Crystal record: Ti3NbAl2Ru6 (C2/m)

This crystal was modelled from TiRu (Pm-3m) by replacing 50% of the Ti by Nb in an ordered pattern, then replacing 66.7% of the Nb by Al in an ordered pattern.

Method
We optimised the atoms and lattice with plane-wave r2SCAN, keeping the symmetry. For comparison we relaxed it with PBEsol and the machine-learned potential PET-OMat-S.

Computing times, on virtual CPUs of a shared AMD EPYC server
Method | k-points | One run
r2SCAN | 6×6×5 | 1.8 min on 1 CPU
PBEsol | 6×6×5 | 64 s on 1 CPU
PET-OMat-S | n/a | under 1 s on 1 CPU
One run is the wall time to compute the 12-atom cell from scratch, at fixed geometry with those k-points, plus any analysis of its bands, orbitals and charges, which differs between methods.

The density of states is a broadened average over interpolated bands, and can be 20% or more from the value at the Fermi level itself.

Structure
The crystal is monoclinic (C2/m). Its primitive cell in extended XYZ format, in Å:
12
Lattice="4.317 3.0615 0.0064 -0.0064 3.0615 -4.317 -4.3098 3.0603 4.3098" pbc="T T T"
Ti -4.256 3.063 4.256
Ti 0 3.061 0
Ti -0.053 6.12 0.053
Al -2.148 3.061 2.148
Al 2.148 3.061 -2.148
Nb 2.156 6.123 -2.156
Ru 0.005 1.542 -2.161
Ru -0.003 4.592 -2.159
Ru -0.004 4.581 2.16
Ru 2.161 1.542 -0.005
Ru 2.159 4.592 0.003
Ru -2.16 4.581 0.004

Properties
Property | r2SCAN | PBEsol | PET-OMat-S
Formation energy (eV/atom) | −0.810 | −0.712 | −0.699
Volume per atom (Å³) | 14.26 | 14.04 | 14.53
Bulk modulus (GPa) | n/a | 235 | 207
Density of states within 0.4 eV of E_F (states/eV per atom) | 0.34 | 0.38 | n/a
Shear modulus (GPa) | n/a | 116 | 104

It has no band gap in r2SCAN, and the states at the Fermi level are mainly Ru d and Ti d.

Stability
At 0 K, r2SCAN finds no imaginary vibration at the zone centre. Its r2SCAN energy of mixing from TiNbRu2 and TiAlRu2 in the P4/mmm structure is −77 meV/atom.